Mn7As2P2 (Amm2)

Mn7As2P2 was modelled from Mn7P4 (P-6m2) by replacing 50% of the P by As in an ordered pattern.

The geometry is from r2SCAN (VASP, 500 eV cutoff) under symmetry constraints. Values from PBEsol (VASP) and the machine-learned potential PET-OMat-S follow a separate relaxation.

Computing times, on virtual CPUs of a shared AMD EPYC server
Method | k-points | One run
r2SCAN (VASP) | 5×5×10 | not given
r2SCAN (GPAW) | 5×5×10 | 17 min on 8 CPUs
PBEsol (VASP) | 5×5×10 | not given
PET-OMat-S | n/a | under 1 s on 1 CPU
PBEsol+DMFT (w2dynamics) | 10×6×6 | not given
One run is the wall time to compute the 11-atom cell from scratch, at fixed geometry with those k-points, plus any analysis of its bands, orbitals and charges, which differs between methods. DMFT's k-points and times are for primitive cells, which can have fewer atoms, and one run covers its bands and all the iterations of its loop.

r2SCAN tends to overstate a metal's moments. The formation energy's elemental references include antiferromagnetic fcc Mn and orthorhombic P. The spins were started parallel, and another order may lie lower.

The crystal is orthorhombic (Amm2). Its primitive cell in POSCAR format:
Mn7As2P2
1.0
7.1217 0.0288 0
-3.5359 6.182 0
0 0 3.3907
As P Mn
2 2 7
Direct
0.3321 0.6679 0
0.8261 0.1739 0.5
0.3473 0.1741 0.5
0.8259 0.6527 0.5
0.007 0.993 0
0.5376 0.4624 0
0.9304 0.4749 0
0.5251 0.0696 0
0.1947 0.8053 0.5
0.602 0.7949 0.5
0.2051 0.398 0.5

At 0 K, PET-OMat-S finds no imaginary vibration in a supercell of 44 atoms. Its r2SCAN energy of mixing from Mn7P4 and Mn7As4 in the P-6m2 structure is +42 meV/atom.

Formation energy (eV/atom): r2SCAN gives −0.361, PBEsol gives −0.338, PET-OMat-S gives −0.338
Spin moment per atom (μB): r2SCAN gives 1.82, PBEsol gives 1.13
Volume per atom (Å³): r2SCAN gives 13.60, PBEsol gives 12.26, PET-OMat-S gives 12.96
Bulk modulus (GPa): PET-OMat-S gives 127

It has no band gap in r2SCAN, and the states at the Fermi level are mainly Mn d. OFR2 in the program VASP has no result, as it failed a test of convergence. Dynamical mean-field theory (PBEsol+DMFT in w2dynamics; U = 6 eV and J = 0.76 eV on Mn d; a static U of 2 eV on As p and 2 eV on P p) describes the paramagnet at 600 K. Such results depend on U and J, and some true Mott insulators stay metals. The paramagnet is a bad metal, in which d electrons of Mn scatter too strongly to form quasiparticles, so it has no mass enhancement. It has unscreened d moments of up to 3.8 μB.